Monoclinic Mg2Hg2Zn3CdS8 from first principles

Mg2Hg2Zn3CdS8 was derived from MgHgZn2S4 (R3m; itself made from ZnS by substitution) by replacing 25% of the Zn by Cd in an ordered pattern.

We optimised the atoms and lattice with plane-wave HSE06 in VASP, keeping the symmetry. For comparison we relaxed it with r2SCAN (VASP) and the machine-learned potential MACE-MPA-0.

Computing times, on virtual CPUs of a shared Intel Xeon server
Method | k-points | One run
HSE06 (VASP) | 3×2×1 | 5.2 min on 6 CPUs
r2SCAN (VASP) | 7×4×2 | 4.2 min on 12 CPUs
PBE0 (VASP) | 4×2×1 | 3.5 min on 12 CPUs
MACE-MPA-0 | n/a | under 1 s on 1 CPU
One run is the wall time to compute the 16-atom cell from scratch, at fixed geometry with those k-points, plus any analysis of its bands, orbitals and charges, which differs between methods. Semilocal runs correct the energies, forces and stresses of HSE06 (VASP) for a coarse k-mesh, and a single run's time leaves them out.

Spin-orbit coupling is left out of the properties listed below, though the crystal holds Hg. The formation energy's elemental references include the S8 molecule. The HSE06 k-mesh is coarse, which can put its gap about 0.1 eV off.

Method | Band gap (eV) | Formation energy (eV/atom) | Volume per atom (Å³) | Bulk modulus (GPa)
HSE06 | 2.01 | −0.865 | 22.74 | n/a
r2SCAN | 1.37 | −0.903 | 22.55 | n/a
MACE-MPA-0 | n/a | −0.751 | 23.35 | 56

In HSE06 the gap is direct in this ordered cell; the valence edge is mainly S p; the conduction edge is mainly S s and Hg s. PBE0 typically makes a semiconductor's gap 0.5 eV too wide. The hybrid PBE0 in the program VASP disagrees on the band gap, giving 2.65 eV.

At 0 K, MACE-MPA-0 finds no imaginary vibration in a supercell of 32 atoms.

The crystal is monoclinic (Pm). Its primitive cell in POSCAR format:
Mg2Hg2Zn3CdS8
1.0
3.9983 0 0
0 -6.9456 0.0028
0 2.3205 -13.1036
Mg S Cd Zn Hg
2 8 1 3 2
Direct
0 0.0049 0.0007
0.5 0.4974 0.0068
0.5 0.1481 0.94
0 0.6491 0.9488
0 0.8856 0.6739
0.5 0.3953 0.6724
0.5 0.982 0.446
0 0.4784 0.435
0 0.0806 0.1868
0.5 0.548 0.1942
0.5 0.9171 0.2529
0 0.4177 0.2544
0 0.8285 0.4949
0.5 0.334 0.4924
0.5 0.0845 0.7454
0 0.5824 0.7559